Relaxed structures: Ge13Si3

A uniaxial stress strained Ge13Si3 along [010]. Positive strain is tensile. Indices refer to the conventional cell of the ordered crystal (Cm). On the cubic axes of the simpler crystal in which Si and Ge aren't told apart, [010] is of the type <110>. The atoms and the rest of the lattice relaxed, so that the only stress is the imposed one.

Ge13Si3 (Cm), -0.5% uniaxial strain along [010], relaxed in PBE (GPAW):
{"group": "Cm", "cell": {"a": 26.464, "b": 4.021, "c": 6.991, "beta": 95.05}, "sites": [["Ge", "2a", 0.0305, 0, 0.3446], ["Ge", "2a", 0.0309, 0.5, 0.8422], ["Ge", "2a", 0.125, 0, 0.3762], ["Ge", "2a", 0.1254, 0.5, 0.8742], ["Ge", "2a", 0.1567, 0.5, 0.2188], ["Ge", "2a", 0.1579, 0, 0.7191], ["Ge", "2a", 0.2515, 0.5, 0.2508], ["Ge", "2a", 0.2526, 0, 0.751], ["Ge", "2a", 0.3739, 0, 0.1295], ["Ge", "2a", 0.3744, 0.5, 0.6201], ["Ge", "2a", 0.4053, 0.5, 0.9683], ["Ge", "2a", 0.4976, 0, 0.4991], ["Ge", "2a", 0.4995, 0.5, 0.0001], ["Si", "2a", 0.2816, 0, 0.0949], ["Si", "2a", 0.2821, 0.5, 0.5929], ["Si", "2a", 0.4052, 0, 0.4682]]}

Ge13Si3 (Cm), -1% uniaxial strain along [010], relaxed in PBE (GPAW):
{"group": "Cm", "cell": {"a": 26.485, "b": 4.001, "c": 6.999, "beta": 95.13}, "sites": [["Ge", "2a", 0.0305, 0, 0.3444], ["Ge", "2a", 0.031, 0.5, 0.842], ["Ge", "2a", 0.1249, 0, 0.3764], ["Ge", "2a", 0.1254, 0.5, 0.8744], ["Ge", "2a", 0.1568, 0.5, 0.2186], ["Ge", "2a", 0.1579, 0, 0.7189], ["Ge", "2a", 0.2514, 0.5, 0.2509], ["Ge", "2a", 0.2526, 0, 0.7512], ["Ge", "2a", 0.3738, 0, 0.1298], ["Ge", "2a", 0.3744, 0.5, 0.6203], ["Ge", "2a", 0.4053, 0.5, 0.9681], ["Ge", "2a", 0.4975, 0, 0.4994], ["Ge", "2a", 0.4995, 0.5, 0.0003], ["Si", "2a", 0.2817, 0, 0.0947], ["Si", "2a", 0.2821, 0.5, 0.5927], ["Si", "2a", 0.4052, 0, 0.4681]]}

Ge13Si3 (Cm), -1.5% uniaxial strain along [010], relaxed in PBE (GPAW):
{"group": "Cm", "cell": {"a": 26.506, "b": 3.98, "c": 7.007, "beta": 95.22}, "sites": [["Ge", "2a", 0.0306, 0, 0.3442], ["Ge", "2a", 0.031, 0.5, 0.8418], ["Ge", "2a", 0.1249, 0, 0.3766], ["Ge", "2a", 0.1253, 0.5, 0.8746], ["Ge", "2a", 0.1568, 0.5, 0.2183], ["Ge", "2a", 0.158, 0, 0.7187], ["Ge", "2a", 0.2514, 0.5, 0.2512], ["Ge", "2a", 0.2526, 0, 0.7514], ["Ge", "2a", 0.3738, 0, 0.1299], ["Ge", "2a", 0.3743, 0.5, 0.6205], ["Ge", "2a", 0.4054, 0.5, 0.9679], ["Ge", "2a", 0.4975, 0, 0.4995], ["Ge", "2a", 0.4994, 0.5, 0.0005], ["Si", "2a", 0.2817, 0, 0.0946], ["Si", "2a", 0.2821, 0.5, 0.5925], ["Si", "2a", 0.4052, 0, 0.4679]]}

Ge13Si3 (Cm), -1.5% uniaxial strain along [010], other dimensions held, relaxed in PBE (GPAW):
{"group": "Cm", "cell": {"a": 26.434, "b": 3.98, "c": 6.984, "beta": 94.96}, "sites": [["Ge", "2a", 0.0306, 0, 0.3441], ["Ge", "2a", 0.031, 0.5, 0.8417], ["Ge", "2a", 0.1249, 0, 0.3766], ["Ge", "2a", 0.1253, 0.5, 0.8746], ["Ge", "2a", 0.1568, 0.5, 0.2183], ["Ge", "2a", 0.158, 0, 0.7187], ["Ge", "2a", 0.2514, 0.5, 0.2513], ["Ge", "2a", 0.2526, 0, 0.7515], ["Ge", "2a", 0.3738, 0, 0.1299], ["Ge", "2a", 0.3743, 0.5, 0.6205], ["Ge", "2a", 0.4054, 0.5, 0.9678], ["Ge", "2a", 0.4975, 0, 0.4995], ["Ge", "2a", 0.4994, 0.5, 0.0005], ["Si", "2a", 0.2817, 0, 0.0946], ["Si", "2a", 0.2821, 0.5, 0.5926], ["Si", "2a", 0.4052, 0, 0.4678]]}
